Tetragonal SrGdF5 from first principles

This crystal was modelled from BaLaF5 (P4/mmm) by replacing Ba by Sr, then replacing La by Gd.

Method
The geometry is from PBEsol (VASP, 520 eV cutoff) under symmetry constraints. Single-point runs followed with the hybrid HSE06 (VASP). Values from the machine-learned potential SevenNet-0+D3(BJ) follow a separate relaxation.

Computing times, on virtual CPUs of a shared Intel Xeon server
Method | k-points | One run
PBEsol (VASP) | 6×6×4 | 89 s on 4 CPUs
r2SCAN (VASP) | 6×6×4 | 80 s on 12 CPUs
HSE06 (VASP) | 3×3×2 | 4.4 min on 6 CPUs
DSH (VASP) | 3×3×2 | 7.2 min on 6 CPUs
SevenNet-0+D3(BJ) | n/a | under 1 s on 1 CPU
One run is the wall time to compute the 7-atom cell from scratch, at fixed geometry with those k-points, plus any analysis of its bands, orbitals and charges, which differs between methods. One run of DSH (VASP) leaves out the run for its permittivity.

A machine-learned potential finds that this structure, once disturbed, distorts and gains at least 34 meV per atom. PBEsol: Without U the 4f levels lie too near the Fermi level. HSE06: An open 4f shell can settle in one of several states. Bulk SrGdF5 was computed with parallel spins. At its relaxed geometry under PBEsol, one antiparallel start ends within 15 meV per magnetic atom, so the true order is left open.

Structure
The crystal is tetragonal (P4/mmm). Its primitive cell in fractional coordinates:
a, b, c = 3.842, 3.842, 6.255 Å; α, β, γ = 90°, 90°, 90°
F 0.5 0.5 0
F 0 0.5 0.2981
F 0 0.5 0.7019
F 0.5 0 0.2981
F 0.5 0 0.7019
Sr 0 0 0
Gd 0.5 0.5 0.5

Properties
Property | PBEsol | HSE06 | SevenNet-0+D3(BJ)
Band gap (eV) | 3.78 | 8.16 | n/a
Formation energy (eV/atom) | −3.996 | n/a | −4.001
Spin moment per atom (μB) | 1.00 | 1.00 | n/a
Volume per atom (Å³) | 13.19 | n/a | 13.57
Bulk modulus (GPa) | n/a | n/a | 86

In PBEsol the valence edge is mainly F p; the conduction edge is mainly Gd f. The hybrid DSH in the program VASP disagrees on the band gap, giving 10.99 eV.

Stability
At 0 K, SevenNet-0+D3(BJ) finds it unstable, with imaginary vibration in a supercell of 56 atoms (down to 118i cm⁻¹).